Magnetic moments of Gd2FeNi3 (P63/mmc)

The starting structure is that of HoFe2 (P63/mmc), with Ho replaced by Gd, and the Fe on one of its sites replaced by Ni.

Method
VASP relaxed the atoms and the lattice in PBE+U, with PBE PAW potentials (Fe_pv, Ni_pv, Gd), a 520 eV cutoff, Gaussian smearing of 0.1 eV, U = 6 eV on Gd f and 6×6×3 k-points along the computed cell's own vectors. The spins are collinear and spin–orbit coupling is left out, so no moment has an orbital part. An atom's moment is the part within a sphere round it, so the atoms' moments needn't add up to the cell's. In a test, such moments on V to Ni lay typically 0.2 to 0.4 μB from measured ordered moments. In a test, a search of spin orders like the one below ended with antiparallel spins for three in four known antiferromagnets, and with parallel ones for seven in eight ferromagnets.

Computing times, on virtual CPUs of a shared Intel Xeon server
Method | k-points | Work | Runs | Total CPU time
PBE+U (VASP) | 6×6×3 | 1 cell of 12 atoms, relaxed | 5 | 4.2 h
A total includes any relaxation, mostly from another method's geometry, and further runs for band edges, spin states, other properties or references, whose cells and meshes can differ.

The PBE+U formation energy is against the pure elements, each relaxed by the same method, and has no fitted corrections. In a test on known compounds, such values lay typically 0.05 eV per atom from measured enthalpies, and over 0.18 in one case of ten. It doesn't show whether the crystal is stable against other compounds.

Structure
The crystal is hexagonal (P63/mmc). Its 12-atom cell in extended XYZ format, in Å:
12
Lattice="5.2143 0 0 -2.6072 4.5157 0 0 0 8.2201" pbc="T T T"
Fe 0 0 0
Fe 0 0 4.11
Ni 3.931 0.741 6.165
Ni 2.607 3.034 6.165
Ni 1.283 0.741 6.165
Ni -1.324 3.775 2.055
Ni 0 1.481 2.055
Ni 1.324 3.775 2.055
Gd 0 3.01 7.722
Gd 2.607 1.505 0.498
Gd 2.607 1.505 3.612
Gd 0 3.01 4.608

Spin moments in μB, in the same order of atoms:
PBE+U: −2.48 −2.48 −0.34 −0.34 −0.34 −0.34 −0.34 −0.34 7.04 7.04 7.04 7.04

Results
Property | Method and value
Net spin moment of the 12-atom cell | PBE+U gives 23.38 μB
Formation energy | PBE+U gives −0.248 eV/atom
Volume | PBE+U gives 16.13 Å³ per atom

In PBE+U the state given has antiparallel spins that don't cancel, and no gap or one of under 0.1 eV. Its spins started with sizes of 3 μB on Fe, 1.5 μB on Ni and 7 μB on Gd. The crystal was first relaxed from a start with the spin of Gd opposed to those of the 3d metals, and two other patterns of signs were then tried at that geometry. The first state is the one given. The nearest other had antiparallel spins that cancel, and lay 31 meV per atom of Fe or Gd above it. An order that wasn't tried may lie lower. The relaxation kept the symmetry of the atoms and their starting spins. Any distortions of under 0.02 Å were then averaged out.